EuCo3Ga2 (P6/mmm)

The starting structure is that of DyCo3Ga2 (P6/mmm), with Dy replaced by Eu.

Method
VASP relaxed the atoms and the lattice in PBE+U, with PBE PAW potentials (Co, Ga_d, Eu), a 520 eV cutoff, Gaussian smearing of 0.1 eV, U = 6 eV on Eu f and 4×4×7 k-points along the computed cell's own vectors. The spins are collinear and spin–orbit coupling is left out, so no moment has an orbital part. An atom's moment is the part within a sphere round it, so the atoms' moments needn't add up to the cell's. In a test, such moments on V to Ni lay typically 0.2 to 0.4 μB from measured ordered moments. In a test, a search of spin orders like the one below ended with antiparallel spins for three in four known antiferromagnets, and with parallel ones for seven in eight ferromagnets.

Computing times, on virtual CPUs of a shared Intel Xeon server
Method | k-points | Work | Runs | Total CPU time
PBE+U (VASP) | 4×4×7 | 1 cell of 18 atoms, relaxed | 5 | 45 h
A total includes any relaxation, mostly from another method's geometry, and further runs for band edges, spin states, other properties or references, whose cells and meshes can differ.

The PBE+U formation energy is against the pure elements, each relaxed by the same method, and has no fitted corrections. In a test on known compounds, such values lay typically 0.05 eV per atom from measured enthalpies, and over 0.18 in one case of ten. It doesn't show whether the crystal is stable against other compounds.

Structure
The crystal is hexagonal, P6/mmm (No. 191), with a = 9.151 Å, c = 3.885 Å. These and the sites are of the conventional cell, and the computed one has 18 atoms.

Element | Site | Position | Spin moment in PBE+U (μB)
Co | 3f | 0, 1/2, 0 | −1.20
Co | 6l | 0.1822, 0.3643, 0 | −0.61
Ga | 6k | 0, 0.3163, 1/2 | 0.04
Eu | 1a | 0, 0, 0 | 6.73
Eu | 2d | 1/3, 2/3, 1/2 | 6.71

Results
Net spin moment of the 18-atom cell: PBE+U gives 14.81 μB
Formation energy: PBE+U gives −0.173 eV/atom
Volume: PBE+U gives 15.65 Å³ per atom

In PBE+U the state given has antiparallel spins that don't cancel, and no gap or one of under 0.1 eV. Its spins started with sizes of 2.5 μB on Co and 7 μB on Eu. The crystal was first relaxed from a start with the spin of Eu opposed to those of the 3d metals, and two other patterns of signs were then tried at that geometry. The first state is the one given. The nearest other had parallel spins, with a net moment of 26.50 μB for this cell, and lay 20 meV per atom of Co or Eu above it. An order that wasn't tried may lie lower. The relaxation kept the symmetry of the atoms and their starting spins. Any distortions of under 0.02 Å were then averaged out.